Relaxed structures: CaMg2Sb2

The outermost plane of Mg on both faces of a (0001) film of CaMg2Sb2 was replaced by Zn, Cd or Pb. The film has 5 atoms in its cell. They relaxed, at the in-plane lattice that an earlier step gave it.

A (0001) film of CaMg2Sb2, about 8 Å thick, relaxed in PBEsol (Quantum ESPRESSO):
5
Lattice="4.6428 0 0 -2.3214 4.0208 0 0 0 18.4986" pbc="T T F"
Mg 0 2.681 6.753
Sb 2.321 1.34 7.364
Ca 0 0 9.249
Sb 0 2.681 11.135
Mg 2.321 1.34 11.746

A (0001) film of CaMg2Sb2, about 8 Å thick, with Zn for the outermost Mg, relaxed in PBEsol (Quantum ESPRESSO) (doubtful):
5
Lattice="4.6428 0 0 -2.3214 4.0208 0 0 0 18.0084" pbc="T T F"
Sb 2.321 1.34 7.024
Zn 0 2.681 6.98
Ca 0 0 9.004
Zn 2.321 1.34 11.029
Sb 0 2.681 10.984

A (0001) film of CaMg2Sb2, about 8 Å thick, with Cd for the outermost Mg, relaxed in PBEsol (Quantum ESPRESSO):
5
Lattice="4.6428 0 0 -2.3214 4.0208 0 0 0 18.0084" pbc="T T F"
Cd 0 2.681 6.57
Sb 2.321 1.34 7.119
Ca 0 0 9.004
Sb 0 2.681 10.889
Cd 2.321 1.34 11.439

A (0001) film of CaMg2Sb2, about 8 Å thick, with Pb for the outermost Mg, relaxed in PBEsol (Quantum ESPRESSO):
5
Lattice="4.6428 0 0 -2.3214 4.0208 0 0 0 18.0084" pbc="T T F"
Pb 0 2.681 5.739
Sb 2.321 1.34 7.22
Ca 0 0 9.004
Sb 0 2.681 10.788
Pb 2.321 1.34 12.27
